Relaxed structures: Sc2CS

Films of Sc2CS with (11-20) faces were cut to different thicknesses. Each has the bulk's composition, and bare surfaces. Indices refer to the conventional cell of the ordered crystal (P63/mmc). The in-plane lattice was held at the bulk's, and all atoms relaxed.

Sc2CS (P63/mmc), relaxed in r2SCAN+rVV10:
{"group": "P6_3/mmc", "cell": {"a": 3.44, "c": 11.897}, "sites": [["C", "2a", 0, 0, 0], ["S", "2c", "1/3", "2/3", 0.25], ["Sc", "4f", "1/3", "2/3", 0.6025]]}

The (11-20) surface of Sc2CS (P63/mmc), 3.4 Å film, relaxed in r2SCAN:
16
Lattice="11.9254 0 0 0 5.9716 0 0 0 14.7049" pbc="T T F"
S 8.944 0.592 6.21
S 2.981 5.38 6.21
Sc 1.325 1.289 6.813
Sc 4.637 1.289 6.813
Sc 7.288 4.682 6.813
Sc 10.6 4.682 6.813
C 0 2.986 6.957
C 5.963 2.986 6.957
C 0 0 7.748
C 5.963 0 7.748
Sc 7.288 1.697 7.892
Sc 10.6 1.697 7.892
Sc 1.325 4.275 7.892
Sc 4.637 4.275 7.892
S 2.981 2.394 8.495
S 8.944 3.578 8.495

The (11-20) surface of Sc2CS (P63/mmc), 3.4 Å film, relaxed in PBEsol:
16
Lattice="11.8172 0 0 0 5.9057 0 0 0 14.7049" pbc="T T F"
S 8.863 0.616 6.245
S 2.954 5.29 6.245
Sc 1.313 1.274 6.778
Sc 4.595 1.274 6.778
Sc 7.222 4.632 6.778
Sc 10.504 4.632 6.778
C 0 2.953 6.979
C 5.909 2.953 6.979
C 0 0 7.725
C 5.909 0 7.725
Sc 7.222 1.679 7.927
Sc 10.504 1.679 7.927
Sc 1.313 4.227 7.927
Sc 4.595 4.227 7.927
S 2.954 2.337 8.46
S 8.863 3.568 8.46

The (11-20) surface of Sc2CS (P63/mmc), 3.4 Å film, relaxed in r2SCAN+rVV10:
16
Lattice="11.8968 0 0 0 5.9574 0 0 0 14.7049" pbc="T T F"
S 8.923 0.602 6.211
S 2.974 5.355 6.211
Sc 1.322 1.283 6.804
Sc 4.626 1.283 6.804
Sc 7.27 4.675 6.804
Sc 10.575 4.675 6.804
C 0 2.979 6.955
C 5.948 2.979 6.955
C 0 0 7.75
C 5.948 0 7.75
Sc 7.27 1.696 7.901
Sc 10.575 1.696 7.901
Sc 1.322 4.261 7.901
Sc 4.626 4.261 7.901
S 2.974 2.376 8.493
S 8.923 3.581 8.493

The (11-20) surface of Sc2CS (P63/mmc), 5.1 Å film, relaxed in r2SCAN:
24
Lattice="11.9254 0 0 0 5.9716 0 0 0 16.4097" pbc="T T F"
S 8.944 0.526 6.142
S 2.981 5.445 6.142
Sc 1.173 1.208 6.603
Sc 4.79 1.208 6.603
Sc 7.136 4.764 6.603
Sc 10.752 4.764 6.603
C 0 2.986 6.727
C 5.963 2.986 6.727
C 0 0 8.205
C 5.963 0 8.205
Sc 7.222 1.916 8.205
Sc 10.666 1.916 8.205
S 2.981 2.164 8.205
S 8.944 3.808 8.205
Sc 1.259 4.055 8.205
Sc 4.703 4.055 8.205
C 0 2.986 9.682
C 5.963 2.986 9.682
Sc 1.173 1.208 9.807
Sc 4.79 1.208 9.807
Sc 7.136 4.764 9.807
Sc 10.752 4.764 9.807
S 8.944 0.526 10.268
S 2.981 5.445 10.268

The (11-20) surface of Sc2CS (P63/mmc), 5.1 Å film, relaxed in PBEsol:
24
Lattice="11.8172 0 0 0 5.9057 0 0 0 16.4097" pbc="T T F"
S 8.863 0.564 6.212
S 2.954 5.342 6.212
Sc 1.164 1.18 6.616
Sc 4.745 1.18 6.616
Sc 7.072 4.726 6.616
Sc 10.654 4.726 6.616
C 0 2.953 6.739
C 5.909 2.953 6.739
C 0 0 8.205
C 5.909 0 8.205
Sc 7.17 1.899 8.205
Sc 10.555 1.899 8.205
S 2.954 2.112 8.205
S 8.863 3.794 8.205
Sc 1.262 4.007 8.205
Sc 4.647 4.007 8.205
C 0 2.953 9.67
C 5.909 2.953 9.67
Sc 1.164 1.18 9.794
Sc 4.745 1.18 9.794
Sc 7.072 4.726 9.794
Sc 10.654 4.726 9.794
S 8.863 0.564 10.198
S 2.954 5.342 10.198

The (11-20) surface of Sc2CS (P63/mmc), 5.1 Å film, relaxed in r2SCAN+rVV10:
24
Lattice="11.8968 0 0 0 5.9574 0 0 0 16.4097" pbc="T T F"
S 8.923 0.545 6.162
S 2.974 5.413 6.162
Sc 1.171 1.202 6.604
Sc 4.778 1.202 6.604
Sc 7.119 4.756 6.604
Sc 10.726 4.756 6.604
C 0 2.979 6.728
C 5.948 2.979 6.728
C 0 0 8.205
C 5.948 0 8.205
Sc 7.211 1.91 8.205
Sc 10.635 1.91 8.205
S 2.974 2.151 8.205
S 8.923 3.806 8.205
Sc 1.262 4.047 8.205
Sc 4.686 4.047 8.205
C 0 2.979 9.682
C 5.948 2.979 9.682
Sc 1.171 1.202 9.806
Sc 4.778 1.202 9.806
Sc 7.119 4.756 9.806
Sc 10.726 4.756 9.806
S 8.923 0.545 10.248
S 2.974 5.413 10.248

The (11-20) surface of Sc2CS (P63/mmc), 6.8 Å film, relaxed in r2SCAN:
32
Lattice="11.9254 0 0 0 5.9716 0 0 0 18.1146" pbc="T T F"
S 8.944 0.647 6.201
S 2.981 5.325 6.201
Sc 1.209 1.168 6.653
Sc 4.753 1.168 6.653
Sc 7.172 4.804 6.653
Sc 10.716 4.804 6.653
C 0 2.986 6.812
C 5.963 2.986 6.812
C 0 0 8.045
C 5.963 0 8.045
Sc 7.228 1.882 8.099
Sc 10.66 1.882 8.099
Sc 1.265 4.089 8.099
Sc 4.697 4.089 8.099
S 2.981 2.149 8.172
S 8.944 3.823 8.172
S 8.944 0.837 9.942
S 2.981 5.135 9.942
Sc 1.265 1.104 10.016
Sc 4.697 1.104 10.016
Sc 7.228 4.868 10.016
Sc 10.66 4.868 10.016
C 0 2.986 10.07
C 5.963 2.986 10.07
C 0 0 11.302
C 5.963 0 11.302
Sc 7.172 1.818 11.461
Sc 10.716 1.818 11.461
Sc 1.209 4.154 11.461
Sc 4.753 4.154 11.461
S 2.981 2.339 11.913
S 8.944 3.633 11.913

The (11-20) surface of Sc2CS (P63/mmc), 6.8 Å film, relaxed in PBEsol:
32
Lattice="11.8172 0 0 0 5.9057 0 0 0 18.1146" pbc="T T F"
S 8.863 0.666 6.269
S 2.954 5.24 6.269
Sc 1.198 1.145 6.671
Sc 4.711 1.145 6.671
Sc 7.107 4.761 6.671
Sc 10.619 4.761 6.671
C 0 2.953 6.831
C 5.909 2.953 6.831
C 0 0 8.074
C 5.909 0 8.074
Sc 7.168 1.871 8.127
Sc 10.558 1.871 8.127
Sc 1.26 4.035 8.127
Sc 4.649 4.035 8.127
S 2.954 2.111 8.175
S 8.863 3.794 8.175
S 8.863 0.842 9.939
S 2.954 5.064 9.939
Sc 1.26 1.082 9.988
Sc 4.649 1.082 9.988
C 0 2.953 10.041
C 5.909 2.953 10.041
Sc 7.168 4.824 9.988
Sc 10.558 4.824 9.988
C 0 0 11.283
C 5.909 0 11.283
Sc 7.107 1.808 11.444
Sc 10.619 1.808 11.444
Sc 1.198 4.098 11.444
Sc 4.711 4.098 11.444
S 2.954 2.287 11.845
S 8.863 3.619 11.845

The (11-20) surface of Sc2CS (P63/mmc), 6.8 Å film, relaxed in r2SCAN+rVV10:
32
Lattice="11.8968 0 0 0 5.9574 0 0 0 18.1146" pbc="T T F"
S 8.923 0.657 6.214
S 2.974 5.301 6.214
Sc 1.207 1.163 6.653
Sc 4.742 1.163 6.653
Sc 7.155 4.795 6.653
Sc 10.69 4.795 6.653
C 0 2.979 6.811
C 5.948 2.979 6.811
C 0 0 8.053
C 5.948 0 8.053
Sc 7.212 1.881 8.105
Sc 10.634 1.881 8.105
Sc 1.263 4.077 8.105
Sc 4.685 4.077 8.105
S 2.974 2.138 8.175
S 8.923 3.82 8.175
S 8.923 0.841 9.939
S 2.974 5.117 9.939
Sc 1.263 1.098 10.01
Sc 4.685 1.098 10.01
Sc 7.212 4.859 10.01
Sc 10.634 4.859 10.01
C 0 2.979 10.062
C 5.948 2.979 10.062
C 0 0 11.303
C 5.948 0 11.303
Sc 7.155 1.816 11.461
Sc 10.69 1.816 11.461
Sc 1.207 4.141 11.461
Sc 4.742 4.141 11.461
S 2.974 2.322 11.901
S 8.923 3.635 11.901

The (11-20) surface of Sc2CS (P63/mmc), 8.5 Å film, relaxed in r2SCAN:
40
Lattice="11.9254 0 0 0 5.9716 0 0 0 19.8194" pbc="T T F"
S 8.944 0.585 6.105
S 2.981 5.387 6.105
Sc 1.196 1.172 6.612
Sc 4.767 1.172 6.612
Sc 7.159 4.8 6.612
Sc 10.729 4.8 6.612
C 0 2.986 6.756
C 5.963 2.986 6.756
C 0 0 8.135
C 5.963 0 8.135
Sc 7.215 1.945 8.154
Sc 10.673 1.945 8.154
S 2.981 2.099 8.159
S 8.944 3.872 8.159
Sc 1.252 4.026 8.154
Sc 4.711 4.026 8.154
S 8.944 0.871 9.91
Sc 1.177 1.049 9.91
Sc 4.786 1.049 9.91
C 0 2.986 9.91
C 5.963 2.986 9.91
Sc 7.14 4.923 9.91
Sc 10.748 4.923 9.91
S 2.981 5.101 9.91
C 0 0 11.684
C 5.963 0 11.684
Sc 7.215 1.945 11.666
Sc 10.673 1.945 11.666
S 2.981 2.099 11.66
S 8.944 3.872 11.66
Sc 1.252 4.026 11.666
Sc 4.711 4.026 11.666
C 0 2.986 13.064
C 5.963 2.986 13.064
Sc 1.196 1.172 13.207
Sc 4.767 1.172 13.207
Sc 7.159 4.8 13.207
Sc 10.729 4.8 13.207
S 8.944 0.585 13.715
S 2.981 5.387 13.715

The (11-20) surface of Sc2CS (P63/mmc), 8.5 Å film, relaxed in PBEsol:
40
Lattice="11.8172 0 0 0 5.9057 0 0 0 19.8194" pbc="T T F"
S 8.863 0.622 6.203
S 2.954 5.283 6.203
Sc 1.188 1.147 6.643
Sc 4.721 1.147 6.643
Sc 7.096 4.759 6.643
Sc 10.629 4.759 6.643
C 0 2.953 6.781
C 5.909 2.953 6.781
C 0 0 8.152
C 5.909 0 8.152
Sc 7.158 1.926 8.177
Sc 10.567 1.926 8.177
S 2.954 2.062 8.182
S 8.863 3.844 8.182
Sc 1.25 3.98 8.177
Sc 4.659 3.98 8.177
S 8.863 0.866 9.91
Sc 1.173 1.031 9.91
Sc 4.736 1.031 9.91
C 0 2.953 9.91
C 5.909 2.953 9.91
Sc 7.082 4.874 9.91
Sc 10.644 4.874 9.91
S 2.954 5.039 9.91
Sc 7.158 1.926 11.643
Sc 10.567 1.926 11.643
S 2.954 2.062 11.638
S 8.863 3.844 11.638
Sc 1.25 3.98 11.643
Sc 4.659 3.98 11.643
C 0 0 11.667
C 5.909 0 11.667
C 0 2.953 13.038
C 5.909 2.953 13.038
Sc 1.188 1.147 13.176
Sc 4.721 1.147 13.176
Sc 7.096 4.759 13.176
Sc 10.629 4.759 13.176
S 8.863 0.622 13.617
S 2.954 5.283 13.617

The (11-20) surface of Sc2CS (P63/mmc), 8.5 Å film, relaxed in r2SCAN+rVV10:
40
Lattice="11.8968 0 0 0 5.9574 0 0 0 19.8194" pbc="T T F"
S 8.923 0.605 6.134
S 2.974 5.353 6.134
Sc 1.194 1.166 6.617
Sc 4.754 1.166 6.617
Sc 7.142 4.791 6.617
Sc 10.703 4.791 6.617
C 0 2.979 6.756
C 5.948 2.979 6.756
C 0 0 8.139
C 5.948 0 8.139
Sc 7.201 1.94 8.156
Sc 10.644 1.94 8.156
S 2.974 2.089 8.167
S 8.923 3.869 8.167
Sc 1.253 4.017 8.156
Sc 4.696 4.017 8.156
S 8.923 0.872 9.91
Sc 1.176 1.046 9.91
Sc 4.773 1.046 9.91
C 0 2.979 9.91
C 5.948 2.979 9.91
Sc 7.124 4.912 9.91
Sc 10.721 4.912 9.91
S 2.974 5.085 9.91
C 0 0 11.68
C 5.948 0 11.68
Sc 7.201 1.94 11.663
Sc 10.644 1.94 11.663
S 2.974 2.089 11.652
S 8.923 3.869 11.652
Sc 1.253 4.017 11.663
Sc 4.696 4.017 11.663
C 0 2.979 13.063
C 5.948 2.979 13.063
Sc 1.194 1.166 13.203
Sc 4.754 1.166 13.203
Sc 7.142 4.791 13.203
Sc 10.703 4.791 13.203
S 8.923 0.605 13.686
S 2.974 5.353 13.686
